Relaxed structures: Nb3C

In Nb3C, a fraction x of the Nb atoms was replaced by Ti. Every composition used one cell of 8 atoms with 6 of these sites, and the atoms and the lattice relaxed.

Nb3C (Pmmn), relaxed in PBEsol (GPAW):
{"group": "Pmmn", "origin": 2, "cell": {"a": 4.558, "b": 8.659, "c": 3.012}, "sites": [["C", "2b", 0.25, 0.75, 0.1167], ["Nb", "2a", 0.25, 0.25, 0.9467], ["Nb", "4e", 0.25, 0.5778, 0.6119]]}

TiNb2C (Pmn21), relaxed in PBEsol (GPAW):
{"group": "Pmn2_1", "cell": {"a": 4.495, "b": 2.997, "c": 8.541}, "sites": [["C", "2a", 0, 0.9107, 0.5025], ["Nb", "2a", 0, 0.0472, 0.9999], ["Nb", "2a", 0, 0.4134, 0.328], ["Ti", "2a", 0, 0.4137, 0.6696]]}

Ti3Nb3C2 (Pmm2), relaxed in PBEsol (GPAW):
{"group": "Pmm2", "cell": {"a": 4.43, "b": 8.608, "c": 3.009}, "sites": [["C", "1b", 0, 0.5, 0.9163], ["C", "1c", 0.5, 0, 0.0878], ["Nb", "1d", 0.5, 0.5, 0.948], ["Nb", "2h", 0.5, 0.1715, 0.5858], ["Ti", "1a", 0, 0, 0.0388], ["Ti", "2g", 0, 0.3336, 0.4187]]}

Ti3C (Immm), relaxed in r2SCAN (VASP):
{"group": "Immm", "cell": {"a": 3.086, "b": 4.176, "c": 9.087}, "sites": [["C", "2c", 0, 0, 0.5], ["Ti", "2b", 0, 0.5, 0.5], ["Ti", "4j", 0, 0.5, 0.1574]]}

Ti3C (Immm), relaxed in PBEsol (GPAW):
{"group": "Immm", "cell": {"a": 3.045, "b": 4.159, "c": 8.973}, "sites": [["C", "2c", 0, 0, 0.5], ["Ti", "2b", 0, 0.5, 0.5], ["Ti", "4j", 0, 0.5, 0.1586]]}
